Relaxed structures: Pt3Sn

The amount of Cu in Pt3Sn was varied, by putting it in place of one Sn atom in cells of 32 and 16 atoms. In each cell the atoms and the lattice relaxed.

Cu substituting for Sn in Pt3Sn (Pm-3m), 12.5% Cu, relaxed in r2SCAN:
{"group": "Pm-3m", "cell": {"a": 8.01}, "sites": [["Cu", "1a", 0, 0, 0], ["Pt", "12i", 0, 0.2462, 0.2462], ["Pt", "12j", 0.249, 0.249, 0.5], ["Sn", "1b", 0.5, 0.5, 0.5], ["Sn", "3c", 0, 0.5, 0.5], ["Sn", "3d", 0, 0, 0.5]]}

Cu substituting for Sn in Pt3Sn (Pm-3m), 12.5% Cu, relaxed in PBEsol:
{"group": "Pm-3m", "cell": {"a": 7.972}, "sites": [["Cu", "1a", 0, 0, 0], ["Pt", "12i", 0, 0.2461, 0.2461], ["Pt", "12j", 0.2489, 0.2489, 0.5], ["Sn", "1b", 0.5, 0.5, 0.5], ["Sn", "3c", 0, 0.5, 0.5], ["Sn", "3d", 0, 0, 0.5]]}

Cu substituting for Sn in Pt3Sn (Pm-3m), 12.5% Cu, relaxed in r2SCAN+SOC:
{"group": "Pm-3m", "cell": {"a": 8.007}, "sites": [["Cu", "1a", 0, 0, 0], ["Pt", "12i", 0, 0.2462, 0.2462], ["Pt", "12j", 0.249, 0.249, 0.5], ["Sn", "1b", 0.5, 0.5, 0.5], ["Sn", "3c", 0, 0.5, 0.5], ["Sn", "3d", 0, 0, 0.5]]}

Cu substituting for Sn in Pt3Sn (Pm-3m), 12.5% Cu, relaxed in HSE06:
{"group": "Pm-3m", "cell": {"a": 7.989}, "sites": [["Cu", "1a", 0, 0, 0], ["Pt", "12i", 0, 0.2469, 0.2469], ["Pt", "12j", 0.2492, 0.2492, 0.5], ["Sn", "1b", 0.5, 0.5, 0.5], ["Sn", "3c", 0, 0.5, 0.5], ["Sn", "3d", 0, 0, 0.5]]}

Cu substituting for Sn in Pt3Sn (Pm-3m), 25% Cu, relaxed in r2SCAN:
{"group": "Im-3m", "cell": {"a": 7.971}, "sites": [["Cu", "2a", 0, 0, 0], ["Pt", "24h", 0, 0.2473, 0.2473], ["Sn", "6b", 0, 0, 0.5]]}

Cu substituting for Sn in Pt3Sn (Pm-3m), 25% Cu, relaxed in PBEsol:
{"group": "Im-3m", "cell": {"a": 7.931}, "sites": [["Cu", "2a", 0, 0, 0], ["Pt", "24h", 0, 0.2472, 0.2472], ["Sn", "6b", 0, 0, 0.5]]}

Cu substituting for Sn in Pt3Sn (Pm-3m), 25% Cu, relaxed in r2SCAN+SOC:
{"group": "Im-3m", "cell": {"a": 7.967}, "sites": [["Cu", "2a", 0, 0, 0], ["Pt", "24h", 0, 0.2472, 0.2472], ["Sn", "6b", 0, 0, 0.5]]}

Cu substituting for Sn in Pt3Sn (Pm-3m), 25% Cu, relaxed in HSE06:
{"group": "Im-3m", "cell": {"a": 7.951}, "sites": [["Cu", "2a", 0, 0, 0], ["Pt", "24h", 0, 0.2478, 0.2478], ["Sn", "6b", 0, 0, 0.5]]}
